Relaxed structures: Co3FePdNi3

In Co3FePdNi3, every Co atom was replaced by Cu or Re. Each began in the structure of Co3FePdNi3, and the atoms and the lattice relaxed within its symmetry.

Co3FePdNi3 (P4mm), spin-polarized, relaxed in HSE06:
{"group": "P4mm", "cell": {"a": 2.576, "c": 14.462}, "sites": [["Co", "1a", 0, 0, 0.0039], ["Co", "1a", 0, 0, 0.2452], ["Co", "1a", 0, 0, 0.764], ["Fe", "1a", 0, 0, 0.4863], ["Ni", "1b", 0.5, 0.5, 0.1233], ["Ni", "1b", 0.5, 0.5, 0.3656], ["Ni", "1b", 0.5, 0.5, 0.887], ["Pd", "1b", 0.5, 0.5, 0.6247]]}

Re3FePdNi3 (P4mm), spin-polarized, relaxed in HSE06 (doubtful):
{"group": "P4mm", "cell": {"a": 2.597, "c": 15.223}, "sites": [["Fe", "1a", 0, 0, 0.4903], ["Ni", "1b", 0.5, 0.5, 0.1264], ["Ni", "1b", 0.5, 0.5, 0.3727], ["Ni", "1b", 0.5, 0.5, 0.8793], ["Pd", "1b", 0.5, 0.5, 0.6215], ["Re", "1a", 0, 0, 0.0009], ["Re", "1a", 0, 0, 0.2515], ["Re", "1a", 0, 0, 0.7574]]}

Re3FePdNi3 (P4mm), held on the lattice of Co3FePdNi3, spin-polarized, relaxed in PBEsol:
{"group": "P4mm", "cell": {"a": 2.5, "c": 14.236}, "sites": [["Fe", "1a", 0, 0, 0.4878], ["Ni", "1b", 0.5, 0.5, 0.1295], ["Ni", "1b", 0.5, 0.5, 0.3793], ["Ni", "1b", 0.5, 0.5, 0.8776], ["Pd", "1b", 0.5, 0.5, 0.6137], ["Re", "1a", 0, 0, 0.0037], ["Re", "1a", 0, 0, 0.2551], ["Re", "1a", 0, 0, 0.7533]]}

Re3FePdNi3 (P4mm), held on the lattice of Co3FePdNi3, spin-polarized, relaxed in HSE06 (doubtful):
{"group": "P4mm", "cell": {"a": 2.577, "c": 14.468}, "sites": [["Fe", "1a", 0, 0, 0.4888], ["Ni", "1b", 0.5, 0.5, 0.1277], ["Ni", "1b", 0.5, 0.5, 0.3739], ["Ni", "1b", 0.5, 0.5, 0.8793], ["Pd", "1b", 0.5, 0.5, 0.6191], ["Re", "1a", 0, 0, 0.0034], ["Re", "1a", 0, 0, 0.2504], ["Re", "1a", 0, 0, 0.7574]]}
